Relaxed structures: Gd2O3

In Gd2O3, one O atom in 18 (6-fold site) was replaced by N or F. All runs used one cell of 30 atoms, in which the atoms and the lattice relaxed.

Gd2O3 (P-3m1), spin-polarized, relaxed in HISS:
{"group": "P-3m1", "cell": {"a": 3.719, "c": 5.899}, "sites": [["Gd", "2d", "1/3", "2/3", 0.2486], ["O", "1a", 0, 0, 0], ["O", "2d", "1/3", "2/3", 0.6458]]}

N substituting for O (6-fold site) in Gd2O3 (P-3m1), 1 in 18, spin-polarized, relaxed in PBEsol (doubtful):
{"group": "P-31m", "cell": {"a": 6.411, "c": 11.689}, "sites": [["Gd", "6k", 0, 0.3332, 0.6236], ["Gd", "6k", 0, 0.3347, 0.1232], ["N", "1a", 0, 0, 0], ["O", "1b", 0, 0, 0.5], ["O", "2c", "1/3", "2/3", 0], ["O", "2d", "1/3", "2/3", 0.5], ["O", "6k", 0, 0.3328, 0.8224], ["O", "6k", 0, 0.3335, 0.323]]}

N substituting for O (6-fold site) in Gd2O3 (P-3m1), 1 in 18, spin-polarized, relaxed in r2SCAN:
{"group": "P-31m", "cell": {"a": 6.469, "c": 11.818}, "sites": [["Gd", "6k", 0, 0.3327, 0.6236], ["Gd", "6k", 0, 0.338, 0.1247], ["N", "1a", 0, 0, 0], ["O", "1b", 0, 0, 0.5], ["O", "2c", "1/3", "2/3", 0], ["O", "2d", "1/3", "2/3", 0.5], ["O", "6k", 0, 0.3299, 0.822], ["O", "6k", 0, 0.3349, 0.3236]]}

N substituting for O (6-fold site) in Gd2O3 (P-3m1), 1 in 18, spin-polarized, relaxed in HISS:
{"group": "P-31m", "cell": {"a": 6.457, "c": 11.812}, "sites": [["Gd", "6k", 0, 0.3327, 0.6238], ["Gd", "6k", 0, 0.3382, 0.1252], ["N", "1a", 0, 0, 0], ["O", "1b", 0, 0, 0.5], ["O", "2c", "1/3", "2/3", 0], ["O", "2d", "1/3", "2/3", 0.5], ["O", "6k", 0, 0.3299, 0.8221], ["O", "6k", 0, 0.3349, 0.3237]]}

F substituting for O (6-fold site) in Gd2O3 (P-3m1), 1 in 18, spin-polarized, relaxed in PBEsol:
{"group": "P-31m", "cell": {"a": 6.46, "c": 11.631}, "sites": [["F", "1a", 0, 0, 0], ["Gd", "6k", 0, 0.3319, 0.6233], ["Gd", "6k", 0, 0.3475, 0.1273], ["O", "1b", 0, 0, 0.5], ["O", "2c", "1/3", "2/3", 0], ["O", "2d", "1/3", "2/3", 0.5], ["O", "6k", 0, 0.3226, 0.8257], ["O", "6k", 0, 0.3376, 0.3227]]}

F substituting for O (6-fold site) in Gd2O3 (P-3m1), 1 in 18, spin-polarized, relaxed in r2SCAN:
{"group": "P-31m", "cell": {"a": 6.51, "c": 11.693}, "sites": [["F", "1a", 0, 0, 0], ["Gd", "6k", 0, 0.3324, 0.6241], ["Gd", "6k", 0, 0.3483, 0.1274], ["O", "1b", 0, 0, 0.5], ["O", "2c", "1/3", "2/3", 0], ["O", "2d", "1/3", "2/3", 0.5], ["O", "6k", 0, 0.3201, 0.8272], ["O", "6k", 0, 0.3359, 0.3236]]}
